Relaxed structures: Mg3La4Ge

Biaxial strain was applied to Mg3La4Ge in the (110) plane. Positive strain is tensile. Indices refer to the conventional cell of the ordered crystal (P4/mmm). The atoms and the rest of the lattice relaxed, so that the only stress is the imposed one.

Mg3La4Ge (P4/mmm), relaxed in PBEsol (VASP):
{"group": "P4/mmm", "cell": {"a": 3.928, "c": 14.85}, "sites": [["Ge", "1d", 0.5, 0.5, 0.5], ["La", "2g", 0, 0, 0.1317], ["La", "2g", 0, 0, 0.3984], ["Mg", "1c", 0.5, 0.5, 0], ["Mg", "2h", 0.5, 0.5, 0.26]]}

Mg3La4Ge (P4/mmm), +0.5% biaxial strain in the (110) plane, relaxed in r2SCAN (VASP):
{"group": "Cmmm", "cell": {"a": 5.629, "b": 5.674, "c": 15.198}, "sites": [["Ge", "2c", 0, 0.5, 0.5], ["La", "4k", 0, 0, 0.1316], ["La", "4k", 0, 0, 0.3993], ["Mg", "2b", 0, 0.5, 0], ["Mg", "4l", 0, 0.5, 0.2591]]}

Mg3La4Ge (P4/mmm), +0.5% biaxial strain in the (110) plane, relaxed in PBEsol (VASP):
{"group": "Cmmm", "cell": {"a": 5.542, "b": 5.583, "c": 14.925}, "sites": [["Ge", "2c", 0, 0.5, 0.5], ["La", "4k", 0, 0, 0.1318], ["La", "4k", 0, 0, 0.3987], ["Mg", "2b", 0, 0.5, 0], ["Mg", "4l", 0, 0.5, 0.2601]]}

Mg3La4Ge (P4/mmm), +1% biaxial strain in the (110) plane, relaxed in r2SCAN (VASP):
{"group": "Cmmm", "cell": {"a": 5.614, "b": 5.702, "c": 15.273}, "sites": [["Ge", "2c", 0, 0.5, 0.5], ["La", "4k", 0, 0, 0.1316], ["La", "4k", 0, 0, 0.3995], ["Mg", "2b", 0, 0.5, 0], ["Mg", "4l", 0, 0.5, 0.2592]]}

Mg3La4Ge (P4/mmm), +1% biaxial strain in the (110) plane, relaxed in PBEsol (VASP):
{"group": "Cmmm", "cell": {"a": 5.529, "b": 5.611, "c": 14.999}, "sites": [["Ge", "2c", 0, 0.5, 0.5], ["La", "4k", 0, 0, 0.1318], ["La", "4k", 0, 0, 0.399], ["Mg", "2b", 0, 0.5, 0], ["Mg", "4l", 0, 0.5, 0.2602]]}

Mg3La4Ge (P4/mmm), +1.5% biaxial strain in the (110) plane, relaxed in r2SCAN (VASP):
{"group": "Cmmm", "cell": {"a": 5.599, "b": 5.73, "c": 15.349}, "sites": [["Ge", "2c", 0, 0.5, 0.5], ["La", "4k", 0, 0, 0.1316], ["La", "4k", 0, 0, 0.3998], ["Mg", "2b", 0, 0.5, 0], ["Mg", "4l", 0, 0.5, 0.2592]]}

Mg3La4Ge (P4/mmm), +1.5% biaxial strain in the (110) plane, relaxed in PBEsol (VASP):
{"group": "Cmmm", "cell": {"a": 5.516, "b": 5.638, "c": 15.073}, "sites": [["Ge", "2c", 0, 0.5, 0.5], ["La", "4k", 0, 0, 0.1319], ["La", "4k", 0, 0, 0.3993], ["Mg", "2b", 0, 0.5, 0], ["Mg", "4l", 0, 0.5, 0.2603]]}

Mg3La4Ge (P4/mmm), +1.5% biaxial strain in the (110) plane, other dimensions held, relaxed in r2SCAN (VASP):
{"group": "Cmmm", "cell": {"a": 5.646, "b": 5.73, "c": 15.349}, "sites": [["Ge", "2c", 0, 0.5, 0.5], ["La", "4k", 0, 0, 0.1317], ["La", "4k", 0, 0, 0.3998], ["Mg", "2b", 0, 0.5, 0], ["Mg", "4l", 0, 0.5, 0.2593]]}

Mg3La4Ge (P4/mmm), +1.5% biaxial strain in the (110) plane, other dimensions held, relaxed in PBEsol (VASP):
{"group": "Cmmm", "cell": {"a": 5.555, "b": 5.638, "c": 15.073}, "sites": [["Ge", "2c", 0, 0.5, 0.5], ["La", "4k", 0, 0, 0.132], ["La", "4k", 0, 0, 0.3994], ["Mg", "2b", 0, 0.5, 0], ["Mg", "4l", 0, 0.5, 0.2603]]}
